Relaxed structures: InN

Films of InN with (11-20) faces were cut to different thicknesses. Each has the bulk's composition, and bare surfaces. The in-plane lattice was held at the bulk's, and all atoms relaxed.

The (11-20) surface of InN (P63mc), 3.6 Å film, relaxed in PBE (VASP):
8
Lattice="5.7908 0 0 0 6.2053 0 0 0 14.7914" pbc="T T F"
N 3.682 1.046 6.474
N 0.787 5.16 6.474
In 5.699 0.796 6.89
In 2.804 5.409 6.89
In 2.804 2.306 7.902
In 5.699 3.899 7.902
N 0.787 2.057 8.317
N 3.682 4.148 8.317

The (11-20) surface of InN (P63mc), 5.4 Å film, relaxed in PBE (VASP):
12
Lattice="5.7908 0 0 0 6.2053 0 0 0 16.5827" pbc="T T F"
N 3.632 1.092 6.451
N 0.737 5.114 6.451
In 5.693 0.833 6.659
In 2.798 5.372 6.659
N 0.753 2.054 8.291
In 2.949 2.095 8.291
In 0.054 4.11 8.291
N 3.648 4.151 8.291
In 5.693 0.833 9.924
In 2.798 5.372 9.924
N 3.632 1.092 10.131
N 0.737 5.114 10.131

The (11-20) surface of InN (P63mc), 7.2 Å film, relaxed in PBE (VASP):
16
Lattice="5.7908 0 0 0 6.2053 0 0 0 18.3741" pbc="T T F"
N 3.627 1.073 6.455
N 0.732 5.132 6.455
In 5.682 0.837 6.722
In 2.787 5.368 6.722
In 2.925 2.095 8.22
In 0.03 4.111 8.22
N 0.737 2.058 8.295
N 3.633 4.147 8.295
N 3.633 1.044 10.079
N 0.737 5.161 10.079
In 0.03 1.008 10.154
In 2.925 5.197 10.154
In 2.787 2.265 11.652
In 5.682 3.94 11.652
N 0.732 2.029 11.919
N 3.627 4.176 11.919

The (11-20) surface of InN (P63mc), 9.0 Å film, relaxed in PBE (VASP):
20
Lattice="5.7908 0 0 0 6.2053 0 0 0 20.1655" pbc="T T F"
N 3.617 1.078 6.454
N 0.722 5.127 6.454
In 5.671 0.834 6.703
In 2.776 5.372 6.703
In 2.925 2.085 8.246
In 0.03 4.121 8.246
N 0.734 2.066 8.278
N 3.63 4.14 8.278
In 0.023 1.022 10.083
N 3.614 1.057 10.083
N 0.719 5.148 10.083
In 2.918 5.183 10.083
N 0.734 2.066 11.888
In 2.925 2.085 11.919
In 0.03 4.121 11.919
N 3.63 4.14 11.888
In 5.671 0.834 13.462
In 2.776 5.372 13.462
N 3.617 1.078 13.712
N 0.722 5.127 13.712
